Relaxed structures: SnC

Films of SnC with (11-20) faces were cut to different thicknesses. Hydrogen caps every broken bond. The in-plane lattice was held at the bulk's, and all atoms relaxed.

The (11-20) surface of SnC (P63mc), 5.3 Å film, hydrogen-capped, relaxed in PBEsol:
20
Lattice="5.8184 0 0 0 6.1547 0 0 0 19.4118" pbc="T T F"
H 3.091 1.865 6.517
H 0.182 4.29 6.517
H 0.344 1.51 7.072
H 3.253 4.645 7.072
Sn 3.64 1.031 7.937
Sn 0.731 5.124 7.937
C 5.802 0.994 7.98
C 2.893 5.161 7.98
Sn 0.733 2.06 9.706
C 2.913 2.05 9.706
C 0.004 4.104 9.706
Sn 3.642 4.094 9.706
C 5.802 0.994 11.432
C 2.893 5.161 11.432
Sn 3.64 1.031 11.475
Sn 0.731 5.124 11.475
H 0.344 1.51 12.34
H 3.253 4.645 12.34
H 3.091 1.865 12.895
H 0.182 4.29 12.895

The (11-20) surface of SnC (P63mc), 7.1 Å film, hydrogen-capped, relaxed in PBEsol:
24
Lattice="5.8184 0 0 0 6.1547 0 0 0 21.1886" pbc="T T F"
H 3.094 1.86 6.508
H 0.185 4.295 6.508
H 0.346 1.515 7.08
H 3.255 4.64 7.08
Sn 3.638 1.032 7.934
Sn 0.728 5.123 7.934
C 5.798 0.992 7.982
C 2.889 5.163 7.982
C 2.912 2.05 9.703
Sn 0.729 2.056 9.712
C 0.003 4.105 9.703
Sn 3.638 4.099 9.712
C 0.003 1.027 11.486
Sn 3.638 1.021 11.476
Sn 0.729 5.133 11.476
C 2.912 5.127 11.486
C 2.889 2.086 13.207
C 5.798 4.069 13.207
Sn 0.728 2.045 13.255
Sn 3.638 4.109 13.255
H 3.255 1.562 14.108
H 0.346 4.592 14.108
H 0.185 1.217 14.681
H 3.094 4.937 14.681

The (11-20) surface of SnC (P63mc), 8.9 Å film, hydrogen-capped, relaxed in PBEsol:
28
Lattice="5.8184 0 0 0 6.1547 0 0 0 22.9655" pbc="T T F"
H 3.092 1.865 6.514
H 0.183 4.29 6.514
H 0.345 1.513 7.076
H 3.255 4.641 7.076
Sn 3.638 1.032 7.936
Sn 0.729 5.123 7.936
C 5.799 0.992 7.979
C 2.89 5.163 7.979
Sn 0.729 2.055 9.711
C 2.912 2.051 9.705
C 0.002 4.104 9.705
Sn 3.638 4.1 9.711
C 0.005 1.028 11.483
Sn 3.637 1.025 11.483
Sn 0.728 5.13 11.483
C 2.914 5.126 11.483
Sn 0.729 2.055 13.255
C 2.912 2.051 13.26
C 0.002 4.104 13.26
Sn 3.638 4.1 13.255
Sn 3.638 1.032 15.03
C 5.799 0.992 14.986
Sn 0.729 5.123 15.03
C 2.89 5.163 14.986
H 0.345 1.513 15.89
H 3.255 4.641 15.89
H 3.092 1.865 16.452
H 0.183 4.29 16.452

The (11-20) surface of SnC (P63mc), 10.7 Å film, hydrogen-capped, relaxed in PBEsol:
32
Lattice="5.8184 0 0 0 6.1547 0 0 0 24.7423" pbc="T T F"
H 3.094 1.862 6.51
H 0.185 4.293 6.51
H 0.346 1.515 7.079
H 3.255 4.64 7.079
Sn 3.638 1.031 7.935
Sn 0.729 5.123 7.935
C 5.799 0.992 7.981
C 2.89 5.163 7.981
Sn 0.729 2.056 9.712
C 2.911 2.051 9.703
C 0.002 4.104 9.703
Sn 3.638 4.099 9.712
C 0.003 1.027 11.484
Sn 3.635 1.026 11.482
Sn 0.726 5.129 11.482
C 2.912 5.128 11.484
Sn 0.726 2.051 13.26
C 2.912 2.05 13.258
C 0.003 4.104 13.258
Sn 3.635 4.103 13.26
C 0.002 1.026 15.039
Sn 3.638 1.022 15.03
Sn 0.729 5.133 15.03
C 2.911 5.128 15.039
Sn 0.729 2.046 16.808
C 2.89 2.086 16.762
Sn 3.638 4.109 16.808
C 5.799 4.069 16.762
H 3.255 1.562 17.664
H 0.346 4.592 17.664
H 0.185 1.215 18.232
H 3.094 4.939 18.232
